Relaxed structures: CuIn2GeO6

Biaxial strain was applied to CuIn2GeO6 in the (11-20) plane. Positive strain is tensile. Indices refer to the conventional cell of the ordered crystal (P-6m2). The atoms and the rest of the lattice relaxed, so that the only stress is the imposed one.

CuIn2GeO6 (P-6m2), -3% biaxial strain in the (11-20) plane, relaxed in LDA (VASP):
{"group": "Amm2", "cell": {"a": 11.049, "b": 3.588, "c": 5.705}, "sites": [["Cu", "2b", 0.5, 0, 0.6487], ["Ge", "2a", 0, 0, 0.3136], ["In", "4c", 0.2712, 0, 0.0053], ["O", "2a", 0, 0, 0.9755], ["O", "2b", 0.5, 0, 0.0716], ["O", "4c", 0.1632, 0, 0.3306], ["O", "4c", 0.3324, 0, 0.6594]]}

CuIn2GeO6 (P-6m2), -1.5% biaxial strain in the (11-20) plane, relaxed in LDA (VASP):
{"group": "Amm2", "cell": {"a": 11.22, "b": 3.527, "c": 5.793}, "sites": [["Cu", "2b", 0.5, 0, 0.6475], ["Ge", "2a", 0, 0, 0.3206], ["In", "4c", 0.2694, 0, 0.002], ["O", "2a", 0, 0, 0.9843], ["O", "2b", 0.5, 0, 0.0638], ["O", "4c", 0.1625, 0, 0.3295], ["O", "4c", 0.3332, 0, 0.6604]]}

CuIn2GeO6 (P-6m2), +1.5% biaxial strain in the (11-20) plane, spin-polarized, relaxed in LDA (VASP):
{"group": "Amm2", "cell": {"a": 11.562, "b": 3.328, "c": 5.97}, "sites": [["Cu", "2b", 0.5, 0, 0.3341], ["Ge", "2a", 0, 0, 0.6592], ["In", "4c", 0.266, 0, 0.0043], ["O", "2a", 0, 0, 0.9911], ["O", "2b", 0.5, 0, 0.0097], ["O", "4c", 0.1576, 0, 0.6655], ["O", "4c", 0.3312, 0, 0.3332]]}

CuIn2GeO6 (P-6m2), +3% biaxial strain in the (11-20) plane, spin-polarized, relaxed in LDA (VASP):
{"group": "Amm2", "cell": {"a": 11.733, "b": 3.269, "c": 6.058}, "sites": [["Cu", "2b", 0.5, 0, 0.3366], ["Ge", "2a", 0, 0, 0.6501], ["In", "4c", 0.2654, 0, 0.0098], ["O", "2a", 0, 0, 0.9814], ["O", "2b", 0.5, 0, 0.0186], ["O", "4c", 0.1561, 0, 0.6623], ["O", "4c", 0.3313, 0, 0.3345]]}

CuIn2GeO6 (P-6m2), +3% biaxial strain in the (11-20) plane, other dimensions held, spin-polarized, relaxed in LDA (VASP):
{"group": "Amm2", "cell": {"a": 11.733, "b": 3.396, "c": 6.058}, "sites": [["Cu", "2b", 0.5, 0, 0.3355], ["Ge", "2a", 0, 0, 0.6569], ["In", "4c", 0.2662, 0, 0.0053], ["O", "2a", 0, 0, 0.9906], ["O", "2b", 0.5, 0, 0.0102], ["O", "4c", 0.1566, 0, 0.6631], ["O", "4c", 0.3303, 0, 0.335]]}
